Crystal record: Cd2HfSnO6 (Cm)

This crystal was modelled from CdSnO3 (C2/m; itself made from Ga2O3 by substitution) by replacing 50% of the Sn by Hf in an ordered pattern.

The geometry is from PBEsol (GPAW, 800 eV cutoff) under symmetry constraints. Single-point runs followed with the hybrid HSE06 (VASP). Values from the machine-learned potential SevenNet-0 follow a separate relaxation.

Computing times, on virtual CPUs of a shared server
Method | k-points | One run
PBEsol (GPAW) | 9×9×4 | 5.6 min on 8 CPUs
HSE06 (VASP) | 5×5×2 | not given
SevenNet-0 | n/a | under 1 s on 1 CPU
One run is the wall time to compute the 10-atom cell from scratch, at fixed geometry with those k-points, plus any analysis of its bands, orbitals and charges, which differs between methods.

Band gap (eV): PBEsol gives 1.49, HSE06 gives 3.09
Formation energy (eV/atom): PBEsol gives −1.933, SevenNet-0 gives −1.942
Volume per atom (Å³): PBEsol gives 13.53, SevenNet-0 gives 14.11
Harmonic-mean electron mass (m_e): PBEsol gives 0.269

In PBEsol the gap is indirect; the valence edge is mainly O p; the conduction edge is mainly O s, Cd s and Sn s.

At 0 K, SevenNet-0 finds it unstable against strain. Its PBEsol energy of mixing from CdSnO3 and CdHfO3 in the C2/m structure is +7 meV/atom.

The crystal is monoclinic (Cm). Its primitive cell in extended XYZ format, in Å:
10
Lattice="0 -3.2516 0 6.0062 1.6258 -0.356 -1.6805 0 7.0273" pbc="T T T"
O -0.859 -1.626 5.695
O 5.173 0 0.998
O 3.356 -1.626 2.867
O 0.971 0 3.786
O 2.412 0 0.73
O 1.896 -1.626 5.919
Cd 3.215 0 4.363
Cd 1.111 -1.626 2.318
Hf 3.957 -1.626 0.979
Sn 0.398 0 5.701

Hf has 6 O at 1.98 to 2.26 Å; Cd has 6 O at 2.16 to 2.62 Å; Sn has 6 O at 2.00 to 2.22 Å.